Relaxed structures: SrScIn

The outermost plane of In on both faces of a (100) film of SrScIn was replaced by Mg, Al or Sn. The film has 9 atoms in its cell. They relaxed, at the in-plane lattice that an earlier step gave it.

A (100) film of SrScIn, about 7 Å thick (on the ordered crystal's own axes), relaxed in PBEsol (our DFT code):
9
Lattice="4.9186 0 0 0 7.7014 0 0 0 17.924" pbc="T T F"
Sr 2.459 2.74 6.617
In 2.459 6.084 6.577
Sc 0 7.588 6.642
In 0 1.722 8.962
Sr 0 5.042 8.962
Sc 2.459 7.678 8.962
Sr 2.459 2.74 11.306
In 2.459 6.084 11.347
Sc 0 7.588 11.282

A (100) film of SrScIn, about 7 Å thick (on the ordered crystal's own axes), relaxed in r2SCAN (VASP):
9
Lattice="4.9186 0 0 0 7.7014 0 0 0 17.924" pbc="T T F"
Sr 2.459 2.76 6.543
In 2.459 6.1 6.527
Sc 0 7.564 6.565
In 0 1.7 8.962
Sr 0 5.036 8.962
Sc 2.459 7.685 8.962
Sr 2.459 2.76 11.381
In 2.459 6.1 11.397
Sc 0 7.564 11.359

A (100) film of SrScIn, about 7 Å thick (on the ordered crystal's own axes), relaxed in optB88-vdW (SIESTA):
9
Lattice="4.9186 0 0 0 7.7014 0 0 0 17.924" pbc="T T F"
In 2.459 6.061 6.488
Sr 2.459 2.714 6.591
Sc 0 7.624 6.635
In 0 1.769 8.962
Sr 0 5.057 8.962
Sc 2.459 7.646 8.962
Sr 2.459 2.714 11.333
Sc 0 7.624 11.289
In 2.459 6.061 11.436

A (100) film of SrScIn, about 7 Å thick (on the ordered crystal's own axes), with Mg for the outermost In, relaxed in PBEsol (our DFT code):
9
Lattice="4.9186 0 0 0 7.7014 0 0 0 17.7715" pbc="T T F"
Mg 2.459 6.085 6.253
Sr 2.459 2.61 6.497
Sc 0 7.699 6.907
In 0 1.925 8.886
Sr 0 4.98 8.886
Sc 2.459 7.574 8.886
Sc 0 7.699 10.865
Sr 2.459 2.61 11.274
Mg 2.459 6.085 11.519

A (100) film of SrScIn, about 7 Å thick (on the ordered crystal's own axes), with Mg for the outermost In, relaxed in r2SCAN (VASP):
9
Lattice="4.9186 0 0 0 7.7014 0 0 0 17.7715" pbc="T T F"
Mg 2.459 6.096 6.202
Sr 2.459 2.643 6.434
Sc 0 7.7 6.8
In 0 1.864 8.886
Sr 0 4.96 8.886
Sc 2.459 7.567 8.886
Sc 0 7.7 10.971
Sr 2.459 2.643 11.337
Mg 2.459 6.096 11.57

A (100) film of SrScIn, about 7 Å thick (on the ordered crystal's own axes), with Mg for the outermost In, relaxed in optB88-vdW (SIESTA):
9
Lattice="4.9186 0 0 0 7.7014 0 0 0 17.7715" pbc="T T F"
Mg 2.459 6.078 6.199
Sr 2.459 2.593 6.496
Sc 0 0.025 6.822
In 0 1.927 8.886
Sr 0 5.023 8.886
Sc 2.459 7.522 8.886
Sc 0 0.025 10.95
Sr 2.459 2.593 11.275
Mg 2.459 6.078 11.573

A (100) film of SrScIn, about 7 Å thick (on the ordered crystal's own axes), with Al for the outermost In, relaxed in PBEsol (our DFT code):
9
Lattice="4.9186 0 0 0 7.7014 0 0 0 17.7715" pbc="T T F"
Sr 2.459 2.75 6.579
Al 2.459 6.13 6.585
Sc 0 7.549 6.607
In 0 1.727 8.886
Sr 0 5.045 8.886
Sc 2.459 7.639 8.886
Sr 2.459 2.75 11.192
Al 2.459 6.13 11.187
Sc 0 7.549 11.164

A (100) film of SrScIn, about 7 Å thick (on the ordered crystal's own axes), with Al for the outermost In, relaxed in r2SCAN (VASP):
9
Lattice="4.9186 0 0 0 7.7014 0 0 0 17.7715" pbc="T T F"
Sr 2.459 2.771 6.518
Al 2.459 6.148 6.533
Sc 0 7.517 6.53
In 0 1.705 8.886
Sr 0 5.043 8.886
Sc 2.459 7.648 8.886
Al 2.459 6.148 11.239
Sc 0 7.517 11.242
Sr 2.459 2.771 11.254

A (100) film of SrScIn, about 7 Å thick (on the ordered crystal's own axes), with Al for the outermost In, relaxed in optB88-vdW (SIESTA):
9
Lattice="4.9186 0 0 0 7.7014 0 0 0 17.7715" pbc="T T F"
Al 2.459 6.111 6.5
Sr 2.459 2.728 6.563
Sc 0 7.58 6.595
In 0 1.77 8.886
Sr 0 5.06 8.886
Sc 2.459 7.601 8.886
Sr 2.459 2.728 11.208
Sc 0 7.58 11.176
Al 2.459 6.111 11.272

A (100) film of SrScIn, about 7 Å thick (on the ordered crystal's own axes), with Sn for the outermost In, relaxed in PBEsol (our DFT code):
9
Lattice="4.9186 0 0 0 7.7014 0 0 0 17.7715" pbc="T T F"
Sr 2.459 2.741 6.489
Sn 2.459 6.105 6.485
Sc 0 7.553 6.582
Sc 2.459 0.025 8.886
In 0 1.726 8.886
Sr 0 5.019 8.886
Sc 0 7.553 11.189
Sr 2.459 2.741 11.283
Sn 2.459 6.105 11.287

A (100) film of SrScIn, about 7 Å thick (on the ordered crystal's own axes), with Sn for the outermost In, relaxed in r2SCAN (VASP):
9
Lattice="4.9186 0 0 0 7.7014 0 0 0 17.7715" pbc="T T F"
Sr 2.459 2.74 6.369
Sn 2.459 6.109 6.46
Sc 0 7.564 6.489
Sc 2.459 0.037 8.886
In 0 1.695 8.886
Sr 0 5.009 8.886
Sn 2.459 6.109 11.312
Sc 0 7.564 11.283
Sr 2.459 2.74 11.403

A (100) film of SrScIn, about 7 Å thick (on the ordered crystal's own axes), with Sn for the outermost In, relaxed in optB88-vdW (SIESTA):
9
Lattice="4.9186 0 0 0 7.7014 0 0 0 17.7715" pbc="T T F"
Sn 2.459 6.086 6.415
Sr 2.459 2.714 6.476
Sc 0 7.583 6.561
In 0 1.762 8.886
Sr 0 5.04 8.886
Sc 2.459 7.701 8.886
Sc 0 7.583 11.211
Sr 2.459 2.714 11.295
Sn 2.459 6.086 11.356
